Relaxed structures: Sn3Ge2SiN8

One point defect at a time was put into Sn3Ge2SiN8: Sn vacancy (6-fold site); Si-on-Sn antisite (6-fold site). The perfect cell has 28 atoms. Its lattice was held, and the atoms relaxed.

A neutral Si-on-Sn antisite (6-fold site) in Sn3Ge2SiN8 (C2/m), 28-atom cell, relaxed in PBEsol (Quantum ESPRESSO):
{"group": "C2/m", "cell": {"a": 10.61, "b": 6.046, "c": 10.455, "beta": 109.2}, "sites": [["Ge", "4e", 0.25, 0.25, 0], ["Ge", "4f", 0.25, 0.25, 0.5], ["N", "4i", 0.1286, 0, 0.9019], ["N", "4i", 0.1392, 0.5, 0.3942], ["N", "4i", 0.1446, 0, 0.3773], ["N", "4i", 0.1519, 0.5, 0.8771], ["N", "8j", 0.1262, 0.2103, 0.1171], ["N", "8j", 0.1473, 0.2776, 0.6321], ["Si", "2a", 0, 0, 0], ["Si", "4i", 0.2417, 0, 0.2462], ["Sn", "2d", 0, 0.5, 0.5], ["Sn", "4i", 0.0594, 0.5, 0.1849], ["Sn", "4i", 0.0664, 0, 0.6932]]}
